Relaxed structures: CePd2Al8

In CePd2Al8, a fraction x of the Al atoms was replaced by In. Every composition used one cell of 11 atoms with 8 of these sites, and the atoms and the lattice relaxed.

CePd2Al3In5 (Cm), spin-polarized, relaxed in r2SCAN:
{"group": "Cm", "cell": {"a": 12.244, "b": 4.695, "c": 9.565, "beta": 122.45}, "sites": [["Al", "2a", 0.0745, 0, 0.4164], ["Al", "2a", 0.2931, 0, 0.3676], ["Al", "2a", 0.3694, 0, 0.6955], ["Ce", "2a", 0.4882, 0.5, 0.9902], ["In", "2a", 0.1176, 0.5, 0.2775], ["In", "2a", 0.1501, 0.5, 0.9048], ["In", "2a", 0.1969, 0.5, 0.6263], ["In", "2a", 0.3382, 0, 0.1042], ["In", "2a", 0.441, 0.5, 0.5936], ["Pd", "2a", 0.2025, 0, 0.7687], ["Pd", "2a", 0.3285, 0.5, 0.255]]}

CePd2Al2In6 (C2/m), spin-polarized, relaxed in r2SCAN:
{"group": "C2/m", "cell": {"a": 12.359, "b": 4.765, "c": 9.691, "beta": 122.93}, "sites": [["Al", "4i", 0.1216, 0.5, 0.2864], ["Ce", "2a", 0, 0, 0], ["In", "4i", 0.0563, 0, 0.3969], ["In", "4i", 0.1526, 0.5, 0.8955], ["In", "4i", 0.2044, 0.5, 0.6264], ["Pd", "4i", 0.2057, 0, 0.7707]]}

CePd2In8 (C2/m), relaxed in r2SCAN:
{"group": "C2/m", "cell": {"a": 12.825, "b": 4.841, "c": 9.599, "beta": 121.18}, "sites": [["Ce", "2a", 0, 0, 0], ["In", "4i", 0.0664, 0, 0.4077], ["In", "4i", 0.1212, 0.5, 0.2718], ["In", "4i", 0.1562, 0.5, 0.9097], ["In", "4i", 0.1986, 0.5, 0.6334], ["Pd", "4i", 0.1791, 0, 0.7634]]}
